Hf3W2 (R-3m)

This crystal was built from Ta3Mo2 (R-3m) by replacing Mo by W, then replacing Ta by Hf.

How was it computed?
We optimised the atoms and lattice with plane-wave r2SCAN in our DFT code, keeping the symmetry. For comparison we relaxed it with the hybrid HSE06 (our DFT code) and PBEsol (our DFT code).

Computing times, on virtual CPUs of a shared AMD EPYC server
Method | k-points | One run
r2SCAN (our DFT code) | 9×9×9 | 47 s on 1 CPU
r2SCAN (VASP) | 9×9×9 | not given
PBEsol (our DFT code) | 9×9×9 | 37 s on 1 CPU
r2SCAN+SOC (our DFT code) | 9×9×9 | 55 s on 2 CPUs
HSE06 (our DFT code) | 7×7×7 | 30 s on 6 CPUs
RPA@r2SCAN (VASP) | n/a | not given
One run is the wall time to compute the 5-atom cell from scratch, at fixed geometry with those k-points, plus any analysis of its bands, orbitals and charges, which differs between methods. The RPA's time for a cell covers about twenty starts of its program, on the primitive cell and several k-meshes, which count as one run.

HSE06 tends to make a metal's bands too wide and its moments too large, so a GGA is often nearer to measurement. The density of states is a broadened average over interpolated bands, and can be 20% or more from the value at the Fermi level itself.

What does the calculation predict?
Property | r2SCAN | HSE06 | PBEsol
Formation energy (eV/atom) | 0.053 | 0.089 | 0.047
Volume per atom (Å³) | 19.36 | 19.54 | 18.80
Bulk modulus (GPa) | n/a | 161 | 159
Density of states at E_F (states/eV per atom) | 0.69 | 0.44 | 0.88
Shear modulus (GPa) | n/a | 87 | 76
Debye temperature from elasticity (K) | n/a | 292 | 272

It has no band gap in r2SCAN, and the states at the Fermi level are mainly Hf d and W d. It has none in HSE06 either. The machine-learned potential PET-OMAD-S disagrees on the shear modulus, giving 48 GPa.

What is known of its stability?
At 0 K, r2SCAN finds no imaginary vibration at the zone centre. In r2SCAN it is unstable against its elements. The RPA's numerical error is about 5 meV per atom in a crystal with a clear gap and 15 in one without, or at times three times that, so it doesn't resolve smaller differences. In RPA@r2SCAN (VASP), at the r2SCAN geometry, this crystal's formation energy from the elements is 0.064 eV/atom.

Where are the atoms?
The crystal is trigonal (R-3m). Its primitive cell in POSCAR format:
Hf3W2
1.0
2.3837 1.3762 4.9168
-2.3837 1.3762 4.9168
0 -2.7525 4.9168
W Hf
2 3
Direct
0.4128 0.4128 0.4128
0.5872 0.5872 0.5872
0 0 0
0.2135 0.2135 0.2135
0.7865 0.7865 0.7865